Relaxed structures: HfZrC2

In HfZrC2, every Zr atom was replaced by Ti, Nb or Ta. Each began in the structure of HfZrC2, and the atoms and the lattice relaxed within its symmetry.

HfZrC2 (Pmmn), relaxed in r2SCAN+SOC:
{"group": "Pmmn", "origin": 2, "cell": {"a": 3.305, "b": 4.674, "c": 6.61}, "sites": [["C", "2b", 0.25, 0.75, 0.1281], ["C", "2b", 0.25, 0.75, 0.622], ["Hf", "2a", 0.25, 0.25, 0.6242], ["Zr", "2a", 0.25, 0.25, 0.1258]]}

HfNbC2 (Pmmn), relaxed in r2SCAN:
{"group": "Pmmn", "origin": 2, "cell": {"a": 3.217, "b": 4.561, "c": 6.447}, "sites": [["C", "2b", 0.25, 0.75, 0.1213], ["C", "2b", 0.25, 0.75, 0.6298], ["Hf", "2a", 0.25, 0.25, 0.6268], ["Nb", "2a", 0.25, 0.25, 0.1224]]}

HfNbC2 (Pmmn), relaxed in PBEsol:
{"group": "Pmmn", "origin": 2, "cell": {"a": 3.194, "b": 4.529, "c": 6.402}, "sites": [["C", "2b", 0.25, 0.75, 0.1208], ["C", "2b", 0.25, 0.75, 0.6302], ["Hf", "2a", 0.25, 0.25, 0.6268], ["Nb", "2a", 0.25, 0.25, 0.1227]]}

HfNbC2 (Pmmn), relaxed in r2SCAN+SOC:
{"group": "Pmmn", "origin": 2, "cell": {"a": 3.216, "b": 4.558, "c": 6.444}, "sites": [["C", "2b", 0.25, 0.75, 0.1215], ["C", "2b", 0.25, 0.75, 0.6297], ["Hf", "2a", 0.25, 0.25, 0.6268], ["Nb", "2a", 0.25, 0.25, 0.1224]]}

HfTaC2 (Pmmn), relaxed in PBEsol:
{"group": "Pmmn", "origin": 2, "cell": {"a": 3.188, "b": 4.523, "c": 6.392}, "sites": [["C", "2b", 0.25, 0.75, 0.1191], ["C", "2b", 0.25, 0.75, 0.6324], ["Hf", "2a", 0.25, 0.25, 0.6264], ["Ta", "2a", 0.25, 0.25, 0.124]]}

HfTaC2 (Pmmn), relaxed in r2SCAN+SOC:
{"group": "Pmmn", "origin": 2, "cell": {"a": 3.206, "b": 4.548, "c": 6.424}, "sites": [["C", "2b", 0.25, 0.75, 0.1191], ["C", "2b", 0.25, 0.75, 0.6326], ["Hf", "2a", 0.25, 0.25, 0.6266], ["Ta", "2a", 0.25, 0.25, 0.1239]]}

HfTiC2 (Pmmn), held on the lattice of HfZrC2, relaxed in r2SCAN:
{"group": "Pmmn", "origin": 2, "cell": {"a": 3.306, "b": 4.676, "c": 6.613}, "sites": [["C", "2b", 0.25, 0.75, 0.1163], ["C", "2b", 0.25, 0.75, 0.6315], ["Hf", "2a", 0.25, 0.25, 0.6301], ["Ti", "2a", 0.25, 0.25, 0.1209]]}

HfTiC2 (Pmmn), held on the lattice of HfZrC2, relaxed in PBEsol:
{"group": "Pmmn", "origin": 2, "cell": {"a": 3.279, "b": 4.638, "c": 6.559}, "sites": [["C", "2b", 0.25, 0.75, 0.1159], ["C", "2b", 0.25, 0.75, 0.6322], ["Hf", "2a", 0.25, 0.25, 0.6301], ["Ti", "2a", 0.25, 0.25, 0.1211]]}

HfTiC2 (Pmmn), held on the lattice of HfZrC2, relaxed in r2SCAN+SOC:
{"group": "Pmmn", "origin": 2, "cell": {"a": 3.305, "b": 4.674, "c": 6.61}, "sites": [["C", "2b", 0.25, 0.75, 0.1165], ["C", "2b", 0.25, 0.75, 0.6314], ["Hf", "2a", 0.25, 0.25, 0.63], ["Ti", "2a", 0.25, 0.25, 0.1208]]}
